MnNF (Cmmm)

MnNF was derived from CrNF (Cmmm; itself made from CrO2 by substitution) by replacing Cr by Mn.

Quantum ESPRESSO relaxed the cell in PBEsol, with GBRV 1.5 ultrasoft PBEsol pseudopotentials, cutoffs of 45 Ry for the orbitals and 360 Ry for the density, and Gaussian smearing of 0.1 eV. That geometry also served for PBEsol+U (VASP; U = 3.5 eV on Cr d, U = 4.5 eV on Mn d).

Computing times, on virtual CPUs of a shared Intel Xeon server
Method | k-points | One run
PBEsol (Quantum ESPRESSO) | 8×8×13 | 97 s on 8 CPUs
PBEsol+U (VASP) | 8×8×13 | not given
HSE06 (VASP) | 5×5×7 | not given
One run is the wall time to compute the 6-atom cell from scratch, at fixed geometry with those k-points, plus any analysis of its bands, orbitals and charges, which differs between methods.

The formation energy's elemental references include antiferromagnetic fcc Mn. The density of states is a broadened average over interpolated bands, and can be 20% or more from the value at the Fermi level itself. Bulk MnNF (MnNF) was computed with parallel spins. At its relaxed geometry under PBEsol, one antiparallel start ends about 115 meV per magnetic atom higher, and no other order was tried.

The crystal is orthorhombic (Cmmm). Its primitive cell in POSCAR format:
MnNF
1.0
3.4945 -3.0537 0
3.4945 3.0537 0
0 0 2.8895
N F Mn
2 2 2
Direct
0.7975 0.2025 0
0.2025 0.7975 0
0.2909 0.2909 0.5
0.7091 0.7091 0.5
0 0 0.5
0.5 0.5 0

Property | Method and value
Formation energy (eV/atom) | PBEsol gives −0.861
Spin moment per atom (μB) | PBEsol gives 0.98, PBEsol+U gives 1.00
Volume per atom (Å³) | PBEsol gives 10.28
Density of states within 0.4 eV of E_F (states/eV per atom) | PBEsol gives 0.48, PBEsol+U gives 0.34

It has no band gap in PBEsol, and the states at the Fermi level are mainly Mn d and N p. The machine-learned potential SevenNet-l3i5 has no result, as it relaxes the crystal to another structure.